Ni9Ag2AuC3 (P-3m1)

This crystal was built from Ni3AuO (Pm-3m) by replacing O by C, then replacing 66.7% of the Au by Ag in an ordered pattern.

Method
The geometry is from PBEsol (VASP, 520 eV cutoff) under symmetry constraints. Values from the machine-learned potential SevenNet-0 and r2SCAN (VASP) follow a separate relaxation.

Computing times, on virtual CPUs of a shared Intel Xeon server
Method | k-points | One run
PBEsol (VASP) | 6×6×5 | 2.4 min on 8 CPUs
r2SCAN (VASP) | 6×6×5 | 3.9 min on 16 CPUs
SevenNet-0 | n/a | under 1 s on 1 CPU
One run is the wall time to compute the 15-atom cell from scratch, at fixed geometry with those k-points, plus any analysis of its bands, orbitals and charges, which differs between methods.

The formation energy's elemental references include diamond-cubic C. The density of states is a broadened average over interpolated bands, and can be 20% or more from the value at the Fermi level itself. The spins were started parallel, and another order may lie lower.

Structure
data_Ni9Ag2AuC3
_symmetry_space_group_name_H-M 'P-3m1'
_symmetry_Int_Tables_number 164
_cell_length_a 5.351
_cell_length_b 5.351
_cell_length_c 6.557
_cell_angle_alpha 90
_cell_angle_beta 90
_cell_angle_gamma 120
loop_
_atom_site_label
_atom_site_fract_x
_atom_site_fract_y
_atom_site_fract_z
C1 0.3333 0.6667 0.1675
C2 0 0 0.5
Ni1 0 0.5 0
Ni2 0.1662 0.3323 0.3324
Au1 0 0 0
Ag1 0.6667 0.3333 0.3355

Stability
At 0 K, SevenNet-0 finds no imaginary vibration in a supercell of 60 atoms. In PBEsol it is unstable against its elements.

Properties
Property | Method and value
Formation energy (eV/atom) | PBEsol gives 0.078, SevenNet-0 gives 0.071
Spin moment per atom (μB) | PBEsol gives 0.12, r2SCAN gives 0.19
Volume per atom (Å³) | PBEsol gives 10.84, SevenNet-0 gives 11.32
Bulk modulus (GPa) | SevenNet-0 gives 179
Density of states within 0.4 eV of E_F (states/eV per atom) | PBEsol gives 0.81, r2SCAN gives 0.77

It has no band gap in PBEsol, and the states at the Fermi level are mainly Ni d.